Relaxed structures: Mg2Zn3O5

Films of Mg2Zn3O5 with (100) faces were cut to different thicknesses. Each has the bulk's composition, and bare surfaces. Indices refer to the conventional cell of the ordered crystal (C2/m). On the cubic axes of the simpler crystal in which Mg and Zn aren't told apart, (100) is of the type {310}. The in-plane lattice was held at the bulk's, and all atoms relaxed.

The (100) surface of Mg2Zn3O5 (C2/m), 3.4 Å film, relaxed in PBE (VASP):
10
Lattice="4.2967 0 0 0 6.7993 0 0 0 15.6949" pbc="T T F"
Zn 0 0.013 6.386
O 2.148 0.013 6.366
O 0 1.462 7.848
Mg 2.148 1.453 7.848
Zn 0 3.412 7.847
O 2.148 3.412 7.847
O 0 5.363 7.847
Mg 2.148 5.371 7.847
Zn 0 0.012 9.309
O 2.148 0.012 9.329

The (100) surface of Mg2Zn3O5 (C2/m), 6.8 Å film, relaxed in PBE (VASP):
20
Lattice="4.2967 0 0 0 6.7993 0 0 0 19.1046" pbc="T T F"
O 2.148 0.019 6.016
Zn 0 0.019 6.057
O 0 1.517 7.453
Mg 2.148 1.482 7.466
O 0 5.32 7.453
Mg 2.148 5.356 7.466
O 2.148 3.419 8.114
Zn 0 3.419 8.157
O 2.148 0.019 8.918
Zn 0 0.019 8.95
O 0 3.418 10.186
Zn 2.148 3.418 10.155
Zn 2.148 0.019 10.948
O 0 0.019 10.991
Mg 0 1.956 11.639
Mg 0 4.881 11.639
O 2.148 1.921 11.652
O 2.148 4.916 11.651
Zn 2.148 3.419 13.048
O 0 3.419 13.089

The (100) surface of Mg2Zn3O5 (C2/m), 10.2 Å film, relaxed in PBE (VASP):
30
Lattice="4.2967 0 0 0 6.7993 0 0 0 22.5144" pbc="T T F"
O 2.148 0.48 6.522
Zn 0 0.473 6.57
O 0 5.361 7.206
Mg 2.148 5.399 7.266
Zn 0 3.466 7.92
O 2.148 3.463 7.874
Mg 2.148 1.442 8.371
O 0 1.456 8.432
Zn 0 6.104 9.245
O 2.148 6.178 9.214
Zn 2.148 4.097 9.928
O 0 4.092 9.984
O 2.148 2.037 10.502
Mg 0 2.046 10.552
O 0 0.025 11.257
Zn 2.148 0.025 11.257
Mg 0 4.803 11.962
O 2.148 4.813 12.012
O 0 2.758 12.531
Zn 2.148 2.752 12.587
Zn 0 0.746 13.27
O 2.148 0.672 13.3
O 0 5.394 14.082
Mg 2.148 5.408 14.143
Zn 0 3.384 14.595
O 2.148 3.387 14.64
Mg 2.148 1.451 15.248
O 0 1.488 15.308
Zn 0 6.377 15.944
O 2.148 6.37 15.992

The (100) surface of Mg2Zn3O5 (C2/m), 13.6 Å film, relaxed in PBE (VASP):
40
Lattice="4.2967 0 0 0 6.7993 0 0 0 25.9242" pbc="T T F"
O 2.148 0.472 6.513
Zn 0 0.466 6.565
O 0 5.354 7.205
Mg 2.148 5.392 7.26
Zn 0 3.458 7.918
O 2.148 3.456 7.871
Mg 2.148 1.435 8.361
O 0 1.453 8.421
Zn 0 6.101 9.242
O 2.148 6.172 9.205
Zn 2.148 4.09 9.913
O 0 4.073 9.986
O 2.148 2.032 10.511
Mg 0 2.038 10.567
O 0 0.031 11.229
Zn 2.148 0.035 11.237
Mg 0 4.797 11.95
O 2.148 4.797 11.983
O 0 2.745 12.581
Zn 2.148 2.727 12.59
Zn 0 0.736 13.335
O 2.148 0.718 13.343
O 0 5.465 13.941
Mg 2.148 5.465 13.974
Zn 0 3.428 14.688
O 2.148 3.432 14.695
O 0 1.431 15.413
Mg 2.148 1.424 15.357
O 2.148 6.189 15.938
Zn 0 6.172 16.011
O 0 4.09 16.719
Zn 2.148 4.161 16.683
O 2.148 2.009 17.503
Mg 0 2.028 17.563
Zn 2.148 0.005 18.006
O 0 0.007 18.053
Mg 0 4.87 18.664
O 2.148 4.908 18.719
O 0 2.991 19.411
Zn 2.148 2.997 19.359
